Trigonal Ta7W from first principles

Ta7W was built from Ta7Mo (R-3m) by replacing Mo by W.

Structure relaxed by r2SCAN in the program VASP. Also run on that structure: the hybrid HSE06 (VASP). Relaxed separately: PBEsol (VASP) and the machine-learned potential SevenNet-l3i5.

Computing times, on virtual CPUs of a shared Intel Xeon server
Method | k-points | One run
r2SCAN (VASP) | 9×9×9 | not given
r2SCAN (GPAW) | 9×9×9 | 13 min on 8 CPUs
PBEsol (VASP) | 9×9×9 | not given
revTPSS (VASP) | 9×9×9 | not given
MS-B86bl (VASP) | 9×9×9 | not given
HSE06 (VASP) | 8×8×8 | not given
SevenNet-l3i5 | n/a | under 1 s on 1 CPU
One run is the wall time to compute the 8-atom cell from scratch, at fixed geometry with those k-points, plus any analysis of its bands, orbitals and charges, which differs between methods. HSE06 (VASP) takes its exact exchange from every second k-point along each axis.

HSE06 tends to make a metal's bands too wide and its moments too large, so a GGA is often nearer to measurement. The density of states is a broadened average over interpolated bands, and can be 20% or more from the value at the Fermi level itself.

The crystal is trigonal (R-3m). Its primitive cell in extended XYZ format, in Å:
8
Lattice="0 4.642 0 -4.0201 2.321 0 1.34 -2.321 7.6216" pbc="T T T"
W -1.34 2.321 3.811
Ta 0 0 0
Ta 0 0 2.904
Ta -2.68 4.642 4.718
Ta 0 0 5.764
Ta -2.68 4.642 1.858
Ta -1.34 2.321 1.003
Ta -1.34 2.321 6.618

Property | r2SCAN | HSE06 | PBEsol | SevenNet-l3i5
Formation energy (eV/atom) | −0.017 | n/a | −0.018 | −0.026
Volume per atom (Å³) | 17.78 | n/a | 17.37 | 18.05
Bulk modulus (GPa) | n/a | n/a | n/a | 209
Density of states at E_F (states/eV per atom) | 1.12 | 0.86 | 1.13 | n/a

It has no band gap in r2SCAN, and the states at the Fermi level are mainly Ta d. It has none in HSE06 either.

At 0 K, SevenNet-l3i5 finds no imaginary vibration in a supercell of 64 atoms.